Au4C2Ge (R3m)

This crystal was modelled from Al4C2Si (R3m; itself made from Al4C3 by substitution) by replacing Si by Ge, then replacing Al by Au.

Quantum ESPRESSO relaxed the cell in rev-vdW-DF2, with GBRV 1.5 ultrasoft PBE pseudopotentials, cutoffs of 50 Ry for the orbitals and 400 Ry for the density, and Gaussian smearing of 0.1 eV.

Computing times, on virtual CPUs of a shared server
Method | k-points | One run
rev-vdW-DF2 (Quantum ESPRESSO) | 11×11×11 | 4.7 min on 8 CPUs
SCAN (VASP) | 11×11×11 | not given
One run is the wall time to compute the 7-atom cell from scratch, at fixed geometry with those k-points, plus any analysis of its bands, orbitals and charges, which differs between methods.

A machine-learned potential finds that this structure, once disturbed, distorts and gains at least 327 meV per atom. The density of states is a broadened average over interpolated bands, and can be 20% or more from the value at the Fermi level itself. The formation energy's elemental references include diamond-cubic C.

{"space_group": "R3m (No. 160, hexagonal axes)", "abc_angstrom": [3.212, 3.212, 37.643], "angles": [90, 90, 120], "sites": [["C", "3a", 0, 0, 0.765], ["C", "3a", 0, 0, 0.0055], ["Au", "3a", 0, 0, 0.8535], ["Au", "3a", 0, 0, 0.1264], ["Au", "3a", 0, 0, 0.7098], ["Au", "3a", 0, 0, 0.3036], ["Ge", "3a", 0, 0, 0.2362]]}

Property | rev-vdW-DF2
Formation energy (eV/atom) | 1.162
Volume per atom (Å³) | 16.02
Density of states at E_F (states/eV per atom) | 0.44

It has no band gap in rev-vdW-DF2, and the states at the Fermi level are mainly C p and Au d.

In rev-vdW-DF2 it is unstable against its elements.